Relaxed structures: BiNbSe4

In BiNbSe4, every Se atom was replaced by S or Te. Each began in the structure of BiNbSe4, and the atoms and the lattice relaxed within its symmetry.

BiNbSe4 (P-6m2), relaxed in PBE+D3(BJ) (GPAW):
{"group": "P-6m2", "cell": {"a": 3.565, "c": 13.043}, "sites": [["Bi", "1c", "1/3", "2/3", 0], ["Nb", "1f", "2/3", "1/3", 0.5], ["Se", "2h", "1/3", "2/3", 0.3751], ["Se", "2i", "2/3", "1/3", 0.154]]}

BiNbTe4 (P-6m2), unstable to distortion according to a learned potential, relaxed in PBE+D3(BJ) (GPAW):
{"group": "P-6m2", "cell": {"a": 3.671, "c": 14.314}, "sites": [["Bi", "1c", "1/3", "2/3", 0], ["Nb", "1f", "2/3", "1/3", 0.5], ["Te", "2h", "1/3", "2/3", 0.373], ["Te", "2i", "2/3", "1/3", 0.1615]]}
